Relaxed structures: ZrPtSi2

One point defect at a time was put into ZrPtSi2: Pt-on-Zr antisite; Pt vacancy. The perfect cell has 32 atoms. Its lattice was held, and the atoms relaxed.

ZrPtSi2 (Pmc21), relaxed in r2SCAN (VASP):
{"group": "Pmc2_1", "cell": {"a": 3.148, "b": 6.91, "c": 6.112}, "sites": [["Pt", "2a", 0, 0.0688, 0.0063], ["Si", "2a", 0, 0.2634, 0.6682], ["Si", "2b", 0.5, 0.1707, 0.3282], ["Zr", "2b", 0.5, 0.446, 0.9973]]}

A neutral Pt-on-Zr antisite in ZrPtSi2 (Pmc21), 32-atom cell, relaxed in r2SCAN (VASP):
32
Lattice="-6.2956 0 -6.1122 6.2956 0 -6.1122 6.2956 -6.91 0" pbc="T T T"
Si 1.574 -1.317 -10.109
Pt 6.128 -6.605 -9.156
Zr 4.998 -3.876 -9.181
Pt 3.273 -6.373 -9.066
Zr 1.574 -3.935 -9.125
Si 7.869 -5.25 -8.188
Si 0.05 -1.959 -8.088
Si 3.097 -1.959 -8.088
Si 4.799 -5.783 -7.096
Si 1.574 -5.748 -7.057
Zr 7.869 -3.148 -6.24
Zr -1.527 -3.186 -6.14
Zr 4.675 -3.186 -6.14
Pt 0.045 -0.518 -6.068
Pt 3.103 -0.518 -6.068
Pt -3.215 -0.576 -5.966
Pt 6.363 -0.576 -5.966
Zr 1.574 -3.078 -5.857
Si 6.317 -5.118 -5.082
Si 9.422 -5.118 -5.082
Si 0.071 -5.18 -5.046
Si 3.077 -5.18 -5.046
Si -1.447 -1.272 -4.212
Si 4.595 -1.272 -4.212
Si 1.574 -0.82 -4.141
Zr 4.445 -3.876 -3.069
Pt 3.316 -6.605 -3.044
Pt 6.17 -6.373 -2.954
Pt 1.574 -2.967 -2.973
Si -0.2 -1.702 -1.961
Si 3.348 -1.702 -1.961
Si 4.644 -5.783 -0.984

A neutral Pt-on-Zr antisite in ZrPtSi2 (Pmc21), 32-atom cell, relaxed in PBEsol (VASP):
32
Lattice="-6.0922 0 -6.1442 6.0922 0 -6.1442 6.0922 -6.9215 0" pbc="T T T"
Si 1.523 -1.3 -10.201
Pt 5.91 -6.599 -9.167
Zr 1.523 -3.886 -9.232
Zr 4.797 -3.886 -9.219
Pt 3.037 -6.385 -9.113
Si 0.029 -1.954 -8.134
Si 3.017 -1.954 -8.134
Si 7.615 -5.275 -8.041
Si 1.523 -5.693 -7.106
Si 4.601 -5.747 -7.146
Zr 7.615 -3.132 -6.295
Zr -1.508 -3.19 -6.146
Zr 4.555 -3.19 -6.146
Pt -0.013 -0.538 -6.126
Pt 3.059 -0.538 -6.126
Pt -3.082 -0.551 -6.009
Pt 6.128 -0.551 -6.009
Zr 1.523 -3.103 -5.948
Si 6.158 -5.161 -5.137
Si 9.073 -5.161 -5.137
Si 0.078 -5.182 -5.021
Si 2.968 -5.182 -5.021
Si 1.523 -0.931 -4.259
Si -1.407 -1.294 -4.205
Si 4.453 -1.294 -4.205
Zr 4.342 -3.886 -3.075
Pt 3.229 -6.599 -3.023
Pt 6.102 -6.385 -2.969
Pt 1.523 -3.033 -3.043
Si -0.195 -1.708 -1.966
Si 3.241 -1.708 -1.966
Si 4.538 -5.747 -1.002

A neutral Pt vacancy in ZrPtSi2 (Pmc21), 32-atom cell, relaxed in r2SCAN (VASP):
31
Lattice="-6.2956 0 -6.1122 6.2956 0 -6.1122 6.2956 -6.91 0" pbc="T T T"
Si 1.435 -1.139 -10.138
Zr 4.697 -3.862 -9.203
Zr 1.557 -3.844 -9.184
Pt 3.202 -6.454 -9.143
Si 0 -1.725 -8.191
Si 3.235 -1.818 -8.138
Si 1.511 -5.731 -7.205
Si 4.603 -5.768 -7.1
Si 7.988 -5.768 -7.1
Zr -1.569 -3.037 -6.206
Zr 1.569 -3.037 -6.206
Pt 0 -0.402 -6.171
Zr 4.728 -3.076 -6.072
Zr 7.863 -3.076 -6.072
Pt -3.288 -0.495 -6.049
Pt 3.288 -0.495 -6.049
Pt 6.296 -0.443 -5.982
Si 3.124 -5.092 -5.098
Si 6.296 -5.11 -5.076
Si 9.467 -5.092 -5.098
Si 0 -5.041 -5.071
Si -1.627 -1.204 -4.141
Si 1.627 -1.204 -4.141
Si 4.861 -1.139 -4.026
Pt 6.296 -6.502 -3.063
Zr 1.599 -3.862 -3.09
Zr 4.738 -3.844 -3.071
Pt 3.094 -6.454 -3.031
Si 0 -1.875 -2.005
Si 3.06 -1.818 -2.026
Si 4.785 -5.731 -1.093
